Gd2FeC4 (Ibam)

The starting structure is that of Er2MnC4 (Ibam), with Er replaced by Gd, and Mn replaced by Fe.

VASP relaxed the atoms and the lattice in PBE+U, with PBE PAW potentials (C, Fe_pv, Gd), a 520 eV cutoff, Gaussian smearing of 0.1 eV, U = 6 eV on Gd f and 6×6×6 k-points along the computed cell's own vectors. The spins are collinear and spin–orbit coupling is left out, so no moment has an orbital part. An atom's moment is the part within a sphere round it, so the atoms' moments needn't add up to the cell's. In a test, a search of spin orders like the one below ended with antiparallel spins for three in four known antiferromagnets, and with parallel ones for seven in eight ferromagnets.

Computing times, on virtual CPUs of a shared Intel Xeon server
Method | k-points | Work | Runs | Total CPU time
PBE+U (VASP) | 6×6×6 | 1 cell of 14 atoms, relaxed | 6 | 23 h
A total includes any relaxation, mostly from another method's geometry, and further runs for band edges, spin states, other properties or references, whose cells and meshes can differ.

The PBE+U formation energy is against the pure elements, each relaxed by the same method, and has no fitted corrections. In a test on known compounds, such values lay typically 0.05 eV per atom from measured enthalpies, and over 0.18 in one case of ten. It doesn't show whether the crystal is stable against other compounds.

The crystal is orthorhombic (Ibam). Its 14-atom cell in extended XYZ format, in Å:
14
Lattice="-3.7478 4.9304 2.548 3.7478 -4.9304 2.548 3.7478 4.9304 -2.548" pbc="T T T"
C 2.53 4.164 0
C 1.218 0.766 2.548
C 6.277 0.766 0
C -2.53 4.164 2.548
C 1.244 3.676 0
C 2.504 1.254 2.548
C -1.244 3.676 2.548
C 4.992 1.254 0
Fe 0 0 1.274
Fe 0 0 3.822
Gd 2.558 1.422 0
Gd 1.19 3.509 2.548
Gd 2.558 -1.422 2.548
Gd 1.19 6.352 0

Spin moments in μB, in the same order of atoms:
PBE+U: −0.01 −0.01 −0.01 −0.01 −0.04 −0.04 −0.04 −0.04 −0.09 −0.09 6.87 6.87 6.87 6.87

Net spin moment of the 14-atom cell: PBE+U gives 28.05 μB
Formation energy: PBE+U gives −0.227 eV/atom
Volume: PBE+U gives 13.45 Å³ per atom

In PBE+U the state given has parallel spins, and no gap or one of under 0.1 eV. Its spins started with sizes of 3 μB on Fe and 7 μB on Gd. The crystal was first relaxed from a start with the spin of Gd opposed to those of the 3d metals, and two other patterns of signs were then tried at that geometry. The first state is the one given. The nearest other had antiparallel spins that cancel, and lay 4 meV per atom of Gd above it. So small a difference leaves the true order open. The relaxation kept the symmetry of the atoms and their starting spins. Any distortions of under 0.02 Å were then averaged out.